Relaxed structures: HfGe2Si3N8

In HfGe2Si3N8, one Si atom in 6 (6-fold site) was replaced by Ga, In or Sn. All runs used one cell of 28 atoms, in which the atoms and the lattice relaxed.

HfGe2Si3N8 (C2/m), relaxed in r2SCAN:
{"group": "C2/m", "cell": {"a": 10.01, "b": 5.749, "c": 5.782, "beta": 125.2}, "sites": [["Ge", "4f", 0.25, 0.25, 0.5], ["Hf", "2d", 0, 0.5, 0.5], ["N", "4i", 0.2388, 0.5, 0.2468], ["N", "4i", 0.2436, 0, 0.2545], ["N", "8j", 0.0012, 0.2534, 0.2328], ["Si", "2b", 0, 0.5, 0], ["Si", "4i", 0.1216, 0, 0.8841]]}

HfGe2Si3N8 (C2/m), relaxed in PBEsol:
{"group": "C2/m", "cell": {"a": 10.001, "b": 5.756, "c": 5.781, "beta": 125.09}, "sites": [["Ge", "4f", 0.25, 0.25, 0.5], ["Hf", "2d", 0, 0.5, 0.5], ["N", "4i", 0.2386, 0.5, 0.2461], ["N", "4i", 0.2438, 0, 0.2545], ["N", "8j", 0.0007, 0.2538, 0.2324], ["Si", "2b", 0, 0.5, 0], ["Si", "4i", 0.122, 0, 0.8837]]}

Ga substituting for Si (6-fold site) in HfGe2Si3N8 (C2/m), 1 in 6, spin-polarized, relaxed in r2SCAN:
{"group": "C2/m", "cell": {"a": 10.051, "b": 5.829, "c": 10.036, "beta": 109.89}, "sites": [["Ga", "2b", 0, 0.5, 0], ["Ge", "4e", 0.25, 0.25, 0], ["Ge", "4f", 0.25, 0.25, 0.5], ["Hf", "4i", 0.2465, 0.5, 0.2484], ["N", "4i", 0.1235, 0, 0.3864], ["N", "4i", 0.125, 0.5, 0.3828], ["N", "4i", 0.1264, 0, 0.8817], ["N", "4i", 0.1304, 0.5, 0.8785], ["N", "8j", 0.1168, 0.245, 0.6138], ["N", "8j", 0.1242, 0.2416, 0.1221], ["Si", "2c", 0, 0, 0.5], ["Si", "4i", 0.0605, 0, 0.1832], ["Si", "4i", 0.0617, 0.5, 0.68]]}

Ga substituting for Si (6-fold site) in HfGe2Si3N8 (C2/m), 1 in 6, spin-polarized, relaxed in PBEsol:
{"group": "C2/m", "cell": {"a": 10.083, "b": 5.839, "c": 10.008, "beta": 110.06}, "sites": [["Ga", "2b", 0, 0.5, 0], ["Ge", "4e", 0.25, 0.25, 0], ["Ge", "4f", 0.25, 0.25, 0.5], ["Hf", "4i", 0.2458, 0.5, 0.2476], ["N", "4i", 0.1233, 0, 0.3867], ["N", "4i", 0.1249, 0.5, 0.3825], ["N", "4i", 0.1259, 0, 0.8807], ["N", "4i", 0.1304, 0.5, 0.8796], ["N", "8j", 0.1164, 0.2447, 0.6142], ["N", "8j", 0.1245, 0.2414, 0.1228], ["Si", "2c", 0, 0, 0.5], ["Si", "4i", 0.0608, 0, 0.1839], ["Si", "4i", 0.0623, 0.5, 0.6816]]}

In substituting for Si (6-fold site) in HfGe2Si3N8 (C2/m), 1 in 6, spin-polarized, relaxed in PBEsol:
{"group": "C2/m", "cell": {"a": 10.136, "b": 5.885, "c": 10.093, "beta": 109.68}, "sites": [["Ge", "4e", 0.25, 0.25, 0], ["Ge", "4f", 0.25, 0.25, 0.5], ["Hf", "4i", 0.2489, 0, 0.7488], ["In", "2b", 0, 0.5, 0], ["N", "4i", 0.1236, 0, 0.3874], ["N", "4i", 0.1249, 0, 0.882], ["N", "4i", 0.125, 0.5, 0.3816], ["N", "4i", 0.1361, 0.5, 0.8738], ["N", "8j", 0.1154, 0.2438, 0.6123], ["N", "8j", 0.1327, 0.2356, 0.1299], ["Si", "2c", 0, 0, 0.5], ["Si", "4i", 0.0616, 0.5, 0.6769], ["Si", "4i", 0.063, 0, 0.187]]}

Sn substituting for Si (6-fold site) in HfGe2Si3N8 (C2/m), 1 in 6, relaxed in r2SCAN:
{"group": "C2/m", "cell": {"a": 10.161, "b": 5.841, "c": 10.098, "beta": 109.49}, "sites": [["Ge", "4e", 0.25, 0.25, 0], ["Ge", "4f", 0.25, 0.25, 0.5], ["Hf", "4i", 0.2439, 0, 0.7465], ["N", "4i", 0.1241, 0, 0.8824], ["N", "4i", 0.1242, 0, 0.3869], ["N", "4i", 0.1266, 0.5, 0.3814], ["N", "4i", 0.1329, 0.5, 0.8771], ["N", "8j", 0.115, 0.2459, 0.6128], ["N", "8j", 0.1295, 0.2406, 0.1265], ["Si", "2c", 0, 0, 0.5], ["Si", "4i", 0.0588, 0.5, 0.6766], ["Si", "4i", 0.0628, 0, 0.1849], ["Sn", "2b", 0, 0.5, 0]]}

Sn substituting for Si (6-fold site) in HfGe2Si3N8 (C2/m), 1 in 6, relaxed in PBEsol:
{"group": "C2/m", "cell": {"a": 10.175, "b": 5.849, "c": 10.088, "beta": 109.54}, "sites": [["Ge", "4e", 0.25, 0.25, 0], ["Ge", "4f", 0.25, 0.25, 0.5], ["Hf", "4i", 0.244, 0, 0.7466], ["N", "4i", 0.1238, 0, 0.387], ["N", "4i", 0.1241, 0, 0.8821], ["N", "4i", 0.1265, 0.5, 0.381], ["N", "4i", 0.1331, 0.5, 0.8771], ["N", "8j", 0.1148, 0.2455, 0.6129], ["N", "8j", 0.13, 0.2405, 0.1272], ["Si", "2c", 0, 0, 0.5], ["Si", "4i", 0.059, 0.5, 0.6767], ["Si", "4i", 0.0626, 0, 0.1855], ["Sn", "2b", 0, 0.5, 0]]}
